Relaxed structures: In4O4SSe

Biaxial strain was applied to In4O4SSe in the (001) plane. Positive strain is tensile. Indices refer to the conventional cell of the ordered crystal (Pmmm). The atoms and the rest of the lattice relaxed, so that the only stress is the imposed one.

In4O4SSe (Pmmm), unstable to distortion according to a learned potential, relaxed in PBEsol (VASP):
{"group": "Pmmm", "cell": {"a": 3.603, "b": 4.1, "c": 11.759}, "sites": [["In", "2r", 0, 0.5, 0.3292], ["In", "2s", 0.5, 0, 0.1598], ["O", "2q", 0, 0, 0.2717], ["O", "2t", 0.5, 0.5, 0.2174], ["S", "1a", 0, 0, 0], ["Se", "1h", 0.5, 0.5, 0.5]]}

In4O4SSe (Pmmm), -1% biaxial strain in the (001) plane, relaxed in PBEsol (VASP):
{"group": "Pmmm", "cell": {"a": 3.567, "b": 4.059, "c": 11.858}, "sites": [["In", "2r", 0, 0.5, 0.3302], ["In", "2s", 0.5, 0, 0.159], ["O", "2q", 0, 0, 0.2717], ["O", "2t", 0.5, 0.5, 0.2176], ["S", "1a", 0, 0, 0], ["Se", "1h", 0.5, 0.5, 0.5]]}

In4O4SSe (Pmmm), +1% biaxial strain in the (001) plane, relaxed in PBEsol (VASP):
{"group": "Pmmm", "cell": {"a": 3.639, "b": 4.141, "c": 11.672}, "sites": [["In", "2r", 0, 0.5, 0.3283], ["In", "2s", 0.5, 0, 0.1607], ["O", "2q", 0, 0, 0.2716], ["O", "2t", 0.5, 0.5, 0.2175], ["S", "1a", 0, 0, 0], ["Se", "1h", 0.5, 0.5, 0.5]]}

In4O4SSe (Pmmm), +2% biaxial strain in the (001) plane, relaxed in PBEsol (VASP):
{"group": "Pmmm", "cell": {"a": 3.675, "b": 4.182, "c": 11.582}, "sites": [["In", "2r", 0, 0.5, 0.3275], ["In", "2s", 0.5, 0, 0.1616], ["O", "2q", 0, 0, 0.2718], ["O", "2t", 0.5, 0.5, 0.2174], ["S", "1a", 0, 0, 0], ["Se", "1h", 0.5, 0.5, 0.5]]}

In4O4SSe (Pmmm), +2% biaxial strain in the (001) plane, other dimensions held, relaxed in PBEsol (VASP):
{"group": "Pmmm", "cell": {"a": 3.675, "b": 4.182, "c": 11.76}, "sites": [["In", "2r", 0, 0.5, 0.3273], ["In", "2s", 0.5, 0, 0.1614], ["O", "2q", 0, 0, 0.2705], ["O", "2t", 0.5, 0.5, 0.2185], ["S", "1a", 0, 0, 0], ["Se", "1h", 0.5, 0.5, 0.5]]}
